Computed properties of KTaI6 (C2/m)

KTaI6 was derived from NaTaBr6 (C2/m) by replacing Br by I, then replacing Na by K.

The geometry is from HSE06+D3 (VASP, 520 eV cutoff) under symmetry constraints. Values from r2SCAN+D3(BJ) (VASP) and the machine-learned potential PET-OMat-S+D3(BJ) follow a separate relaxation.

Computing times, on virtual CPUs of a shared Intel Xeon server
Method | k-points | One run
HSE06+D3 (VASP) | 3×3×3 | 8.9 min on 16 CPUs
r2SCAN+D3(BJ) (VASP) | 4×4×4 | 4.2 min on 2 CPUs
r2SCAN+rVV10 (VASP) | 4×4×4 | 5.5 min on 2 CPUs
MGGAC (VASP) | 4×4×4 | 7.2 min on 1 CPU
PBE0 (VASP) | 3×3×2 | 5.6 min on 8 CPUs
PET-OMat-S+D3(BJ) | n/a | under 1 s on 1 CPU
One run is the wall time to compute the 8-atom cell from scratch, at fixed geometry with those k-points, plus any analysis of its bands, orbitals and charges, which differs between methods. Semilocal runs correct the energies, forces and stresses of HSE06+D3 (VASP) for a coarse k-mesh, and a single run's time leaves them out.

A machine-learned potential finds that this structure, once disturbed, distorts and gains at least 31 meV per atom. Spin-orbit coupling is left out of the properties listed below, though the crystal holds I. The formation energy's elemental references include the I2 molecule. HSE06+D3 (VASP): In tests on layered crystals, this functional mostly had a layer's own lattice within 1%, but put the layers 2 to 3% too far apart. The HSE06+D3 k-mesh is coarse, which can put its gap about 0.05 eV off.

data_KTaI6
_symmetry_space_group_name_H-M 'C2/m'
_symmetry_Int_Tables_number 12
_cell_length_a 8.561
_cell_length_b 12.011
_cell_length_c 7.118
_cell_angle_alpha 90
_cell_angle_beta 106.05
_cell_angle_gamma 90
loop_
_atom_site_label
_atom_site_fract_x
_atom_site_fract_y
_atom_site_fract_z
K1 0 0 0
I1 0.2339 0 0.6387
I2 0.36 0.1626 0.2354
Ta1 0 0.5 0.5

Property | HSE06+D3 | r2SCAN+D3(BJ) | PET-OMat-S+D3(BJ)
Band gap (eV) | 1.78 | 1.15 | n/a
Formation energy (eV/atom) | n/a | −1.058 | −0.984
Volume per atom (Å³) | 43.96 | 42.17 | 40.96
Harmonic-mean electron mass (m_e) | n/a | 0.811 | n/a

In HSE06+D3 the gap is indirect. PBE0 typically makes a semiconductor's gap 0.5 eV too wide. The hybrid PBE0 in the program VASP disagrees on the band gap, giving 2.45 eV.

At 0 K, PET-OMat-S+D3(BJ) finds a vibration that is very soft or unstable.